Relaxed structures: Mg2Pb3S3Se2

Biaxial strain was applied to Mg2Pb3S3Se2 in the (001) plane. Positive strain is tensile. Indices refer to the conventional cell of the ordered crystal (Imm2). The atoms and the rest of the lattice relaxed, so that the only stress is the imposed one.

Mg2Pb3S3Se2 (Imm2), -1% biaxial strain in the (001) plane, relaxed in HSE06 (VASP):
{"group": "Imm2", "cell": {"a": 3.978, "b": 5.797, "c": 20.799}, "sites": [["Mg", "2a", 0, 0, 0.1998], ["Mg", "2a", 0, 0, 0.9984], ["Pb", "2a", 0, 0, 0.3968], ["Pb", "2a", 0, 0, 0.6046], ["Pb", "2a", 0, 0, 0.7999], ["S", "2b", 0, 0.5, 0.2046], ["S", "2b", 0, 0.5, 0.4195], ["S", "2b", 0, 0.5, 0.7781], ["Se", "2b", 0, 0.5, 0.6006], ["Se", "2b", 0, 0.5, 0.9976]]}

Mg2Pb3S3Se2 (Imm2), -1% biaxial strain in the (001) plane, relaxed in PBEsol (VASP):
{"group": "Imm2", "cell": {"a": 3.964, "b": 5.751, "c": 20.547}, "sites": [["Mg", "2a", 0, 0, 0.1993], ["Mg", "2a", 0, 0, 0.999], ["Pb", "2a", 0, 0, 0.3948], ["Pb", "2a", 0, 0, 0.6049], ["Pb", "2a", 0, 0, 0.8021], ["S", "2b", 0, 0.5, 0.2048], ["S", "2b", 0, 0.5, 0.4179], ["S", "2b", 0, 0.5, 0.7794], ["Se", "2b", 0, 0.5, 0.6002], ["Se", "2b", 0, 0.5, 0.9975]]}

Mg2Pb3S3Se2 (Imm2), -1% biaxial strain in the (001) plane, relaxed in r2SCAN (VASP):
{"group": "Imm2", "cell": {"a": 3.983, "b": 5.808, "c": 20.839}, "sites": [["Mg", "2a", 0, 0, 0.1996], ["Mg", "2a", 0, 0, 0.9986], ["Pb", "2a", 0, 0, 0.3962], ["Pb", "2a", 0, 0, 0.6046], ["Pb", "2a", 0, 0, 0.8006], ["S", "2b", 0, 0.5, 0.2048], ["S", "2b", 0, 0.5, 0.4197], ["S", "2b", 0, 0.5, 0.7778], ["Se", "2b", 0, 0.5, 0.6006], ["Se", "2b", 0, 0.5, 0.9975]]}

Mg2Pb3S3Se2 (Imm2), +1% biaxial strain in the (001) plane, relaxed in HSE06 (VASP):
{"group": "Imm2", "cell": {"a": 4.059, "b": 5.914, "c": 20.506}, "sites": [["Mg", "2a", 0, 0, 0.2001], ["Mg", "2a", 0, 0, 0.998], ["Pb", "2a", 0, 0, 0.3965], ["Pb", "2a", 0, 0, 0.6046], ["Pb", "2a", 0, 0, 0.8002], ["S", "2b", 0, 0.5, 0.2049], ["S", "2b", 0, 0.5, 0.4189], ["S", "2b", 0, 0.5, 0.7788], ["Se", "2b", 0, 0.5, 0.6006], ["Se", "2b", 0, 0.5, 0.9974]]}

Mg2Pb3S3Se2 (Imm2), +1% biaxial strain in the (001) plane, relaxed in PBEsol (VASP):
{"group": "Imm2", "cell": {"a": 4.044, "b": 5.867, "c": 20.26}, "sites": [["Mg", "2a", 0, 0, 0.1997], ["Mg", "2a", 0, 0, 0.9986], ["Pb", "2a", 0, 0, 0.3948], ["Pb", "2a", 0, 0, 0.6048], ["Pb", "2a", 0, 0, 0.8021], ["S", "2b", 0, 0.5, 0.205], ["S", "2b", 0, 0.5, 0.4174], ["S", "2b", 0, 0.5, 0.78], ["Se", "2b", 0, 0.5, 0.6003], ["Se", "2b", 0, 0.5, 0.9974]]}

Mg2Pb3S3Se2 (Imm2), +1% biaxial strain in the (001) plane, relaxed in r2SCAN (VASP):
{"group": "Imm2", "cell": {"a": 4.064, "b": 5.925, "c": 20.548}, "sites": [["Mg", "2a", 0, 0, 0.2], ["Mg", "2a", 0, 0, 0.9983], ["Pb", "2a", 0, 0, 0.396], ["Pb", "2a", 0, 0, 0.6046], ["Pb", "2a", 0, 0, 0.8007], ["S", "2b", 0, 0.5, 0.205], ["S", "2b", 0, 0.5, 0.4191], ["S", "2b", 0, 0.5, 0.7785], ["Se", "2b", 0, 0.5, 0.6005], ["Se", "2b", 0, 0.5, 0.9973]]}

Mg2Pb3S3Se2 (Imm2), +2% biaxial strain in the (001) plane, relaxed in HSE06 (VASP):
{"group": "Imm2", "cell": {"a": 4.099, "b": 5.973, "c": 20.371}, "sites": [["Mg", "2a", 0, 0, 0.2003], ["Mg", "2a", 0, 0, 0.9978], ["Pb", "2a", 0, 0, 0.3964], ["Pb", "2a", 0, 0, 0.6045], ["Pb", "2a", 0, 0, 0.8003], ["S", "2b", 0, 0.5, 0.205], ["S", "2b", 0, 0.5, 0.4186], ["S", "2b", 0, 0.5, 0.7791], ["Se", "2b", 0, 0.5, 0.6006], ["Se", "2b", 0, 0.5, 0.9973]]}

Mg2Pb3S3Se2 (Imm2), +2% biaxial strain in the (001) plane, relaxed in PBEsol (VASP):
{"group": "Imm2", "cell": {"a": 4.084, "b": 5.925, "c": 20.125}, "sites": [["Mg", "2a", 0, 0, 0.1999], ["Mg", "2a", 0, 0, 0.9984], ["Pb", "2a", 0, 0, 0.3948], ["Pb", "2a", 0, 0, 0.6048], ["Pb", "2a", 0, 0, 0.802], ["S", "2b", 0, 0.5, 0.205], ["S", "2b", 0, 0.5, 0.4172], ["S", "2b", 0, 0.5, 0.7802], ["Se", "2b", 0, 0.5, 0.6003], ["Se", "2b", 0, 0.5, 0.9974]]}

Mg2Pb3S3Se2 (Imm2), +2% biaxial strain in the (001) plane, relaxed in r2SCAN (VASP):
{"group": "Imm2", "cell": {"a": 4.104, "b": 5.984, "c": 20.414}, "sites": [["Mg", "2a", 0, 0, 0.2001], ["Mg", "2a", 0, 0, 0.9981], ["Pb", "2a", 0, 0, 0.396], ["Pb", "2a", 0, 0, 0.6045], ["Pb", "2a", 0, 0, 0.8008], ["S", "2b", 0, 0.5, 0.2051], ["S", "2b", 0, 0.5, 0.4188], ["S", "2b", 0, 0.5, 0.7788], ["Se", "2b", 0, 0.5, 0.6005], ["Se", "2b", 0, 0.5, 0.9972]]}

Mg2Pb3S3Se2 (Imm2), +2% biaxial strain in the (001) plane, other dimensions held, relaxed in HSE06 (VASP):
{"group": "Imm2", "cell": {"a": 4.099, "b": 5.973, "c": 20.647}, "sites": [["Mg", "2a", 0, 0, 0.2006], ["Mg", "2a", 0, 0, 0.9973], ["Pb", "2a", 0, 0, 0.3975], ["Pb", "2a", 0, 0, 0.6044], ["Pb", "2a", 0, 0, 0.799], ["S", "2b", 0, 0.5, 0.2048], ["S", "2b", 0, 0.5, 0.4191], ["S", "2b", 0, 0.5, 0.7788], ["Se", "2b", 0, 0.5, 0.6009], ["Se", "2b", 0, 0.5, 0.9975]]}

Mg2Pb3S3Se2 (Imm2), +2% biaxial strain in the (001) plane, other dimensions held, relaxed in PBEsol (VASP):
{"group": "Imm2", "cell": {"a": 4.084, "b": 5.925, "c": 20.4}, "sites": [["Mg", "2a", 0, 0, 0.2002], ["Mg", "2a", 0, 0, 0.998], ["Pb", "2a", 0, 0, 0.3955], ["Pb", "2a", 0, 0, 0.6048], ["Pb", "2a", 0, 0, 0.8012], ["S", "2b", 0, 0.5, 0.2048], ["S", "2b", 0, 0.5, 0.4173], ["S", "2b", 0, 0.5, 0.7802], ["Se", "2b", 0, 0.5, 0.6005], ["Se", "2b", 0, 0.5, 0.9975]]}

Mg2Pb3S3Se2 (Imm2), +2% biaxial strain in the (001) plane, other dimensions held, relaxed in r2SCAN (VASP):
{"group": "Imm2", "cell": {"a": 4.104, "b": 5.984, "c": 20.687}, "sites": [["Mg", "2a", 0, 0, 0.2005], ["Mg", "2a", 0, 0, 0.9975], ["Pb", "2a", 0, 0, 0.3969], ["Pb", "2a", 0, 0, 0.6045], ["Pb", "2a", 0, 0, 0.7997], ["S", "2b", 0, 0.5, 0.2049], ["S", "2b", 0, 0.5, 0.4192], ["S", "2b", 0, 0.5, 0.7786], ["Se", "2b", 0, 0.5, 0.6008], ["Se", "2b", 0, 0.5, 0.9974]]}
